Computed properties of LiTaTe2 (P63/mmc)

This crystal was derived from LiTaS2 (P63/mmc) by replacing S by Te.

We optimised the atoms and lattice with plane-wave PBEsol in VASP, keeping the symmetry. We then ran G0W0@PBE (VASP) on the result. For comparison we relaxed it with the machine-learned potential SevenNet-0.

Computing times, on virtual CPUs of a shared Intel Xeon server
Method | k-points | One run
PBEsol (VASP) | 8×8×2 | not given
r2SCAN (GPAW) | 8×8×2 | 1.7 min on 2 CPUs
HSE06@PBE (GPAW) | 5×5×1 | 53 s on 2 CPUs
G0W0@PBE (VASP) | 4×4×1 | not given
SevenNet-0 | n/a | under 1 s on 1 CPU
One run is the wall time to compute the 8-atom cell from scratch, at fixed geometry with those k-points, plus any analysis of its bands, orbitals and charges, which differs between methods.

The G0W0@PBE k-mesh misses a band edge, which was reached by a step of 0.27 eV along the PBEsol bands. Spin-orbit coupling is left out of the properties listed below, though the crystal holds Te.

data_LiTaTe2
_symmetry_space_group_name_H-M 'P63/mmc'
_symmetry_Int_Tables_number 194
_cell_length_a 3.712
_cell_length_b 3.712
_cell_length_c 14.739
_cell_angle_alpha 90
_cell_angle_beta 90
_cell_angle_gamma 120
loop_
_atom_site_label
_atom_site_fract_x
_atom_site_fract_y
_atom_site_fract_z
Li1 0 0 0
Te1 0.3333 0.6667 0.1295
Ta1 0 0 0.25

Li has 6 Te at 2.87 Å; Ta has 6 Te at 2.78 Å.

Property | Method and value
Band gap (eV) | PBEsol gives 0.56, G0W0@PBE gives 0.82
Formation energy (eV/atom) | PBEsol gives −0.573, SevenNet-0 gives −0.515
Volume per atom (Å³) | PBEsol gives 21.98, SevenNet-0 gives 23.23
Bulk modulus (GPa) | PBEsol gives 57, SevenNet-0 gives 50
Harmonic-mean electron mass (m_e) | PBEsol gives 0.401
Harmonic-mean hole mass (m_e) | PBEsol gives 0.90

In PBEsol the gap is indirect; the valence edge is mainly Ta d; the conduction edge is mainly Ta d.

At 0 K, PBEsol finds no imaginary vibration at the zone centre, though SevenNet-0 finds it unstable, with imaginary vibration in a supercell of 32 atoms (down to 42i cm⁻¹).